Relaxed structures: Nb2CAs

Biaxial strain was applied to Nb2CAs in the (0001) plane. Positive strain is tensile. Indices refer to the conventional cell of the ordered crystal (P63/mmc). The atoms and the rest of the lattice relaxed, so that the only stress is the imposed one.

Nb2CAs (P63/mmc), -2.4% biaxial strain in the (0001) plane, relaxed in r2SCAN:
{"group": "P6_3/mmc", "cell": {"a": 3.265, "c": 12.148}, "sites": [["As", "2d", "1/3", "2/3", 0.75], ["C", "2a", 0, 0, 0], ["Nb", "4f", "1/3", "2/3", 0.0948]]}

Nb2CAs (P63/mmc), -2.4% biaxial strain in the (0001) plane, relaxed in PBEsol:
{"group": "P6_3/mmc", "cell": {"a": 3.222, "c": 12.201}, "sites": [["As", "2d", "1/3", "2/3", 0.75], ["C", "2a", 0, 0, 0], ["Nb", "4f", "1/3", "2/3", 0.0948]]}

Nb2CAs (P63/mmc), -1.2% biaxial strain in the (0001) plane, relaxed in r2SCAN:
{"group": "P6_3/mmc", "cell": {"a": 3.305, "c": 11.996}, "sites": [["As", "2d", "1/3", "2/3", 0.75], ["C", "2a", 0, 0, 0], ["Nb", "4f", "1/3", "2/3", 0.0945]]}

Nb2CAs (P63/mmc), -1.2% biaxial strain in the (0001) plane, relaxed in PBEsol:
{"group": "P6_3/mmc", "cell": {"a": 3.262, "c": 12.044}, "sites": [["As", "2d", "1/3", "2/3", 0.75], ["C", "2a", 0, 0, 0], ["Nb", "4f", "1/3", "2/3", 0.0947]]}

Nb2CAs (P63/mmc), +1.2% biaxial strain in the (0001) plane, relaxed in r2SCAN:
{"group": "P6_3/mmc", "cell": {"a": 3.385, "c": 11.758}, "sites": [["As", "2d", "1/3", "2/3", 0.75], ["C", "2a", 0, 0, 0], ["Nb", "4f", "1/3", "2/3", 0.094]]}

Nb2CAs (P63/mmc), +1.2% biaxial strain in the (0001) plane, relaxed in PBEsol:
{"group": "P6_3/mmc", "cell": {"a": 3.341, "c": 11.762}, "sites": [["As", "2d", "1/3", "2/3", 0.75], ["C", "2a", 0, 0, 0], ["Nb", "4f", "1/3", "2/3", 0.0942]]}

Nb2CAs (P63/mmc), +2.4% biaxial strain in the (0001) plane, relaxed in r2SCAN:
{"group": "P6_3/mmc", "cell": {"a": 3.425, "c": 11.653}, "sites": [["As", "2d", "1/3", "2/3", 0.75], ["C", "2a", 0, 0, 0], ["Nb", "4f", "1/3", "2/3", 0.0938]]}

Nb2CAs (P63/mmc), +2.4% biaxial strain in the (0001) plane, relaxed in PBEsol:
{"group": "P6_3/mmc", "cell": {"a": 3.381, "c": 11.649}, "sites": [["As", "2d", "1/3", "2/3", 0.75], ["C", "2a", 0, 0, 0], ["Nb", "4f", "1/3", "2/3", 0.094]]}

Nb2CAs (P63/mmc), +2.4% biaxial strain in the (0001) plane, other dimensions held, relaxed in r2SCAN:
{"group": "P6_3/mmc", "cell": {"a": 3.425, "c": 11.87}, "sites": [["As", "2d", "1/3", "2/3", 0.75], ["C", "2a", 0, 0, 0], ["Nb", "4f", "1/3", "2/3", 0.0933]]}

Nb2CAs (P63/mmc), +2.4% biaxial strain in the (0001) plane, other dimensions held, relaxed in PBEsol:
{"group": "P6_3/mmc", "cell": {"a": 3.381, "c": 11.89}, "sites": [["As", "2d", "1/3", "2/3", 0.75], ["C", "2a", 0, 0, 0], ["Nb", "4f", "1/3", "2/3", 0.0934]]}
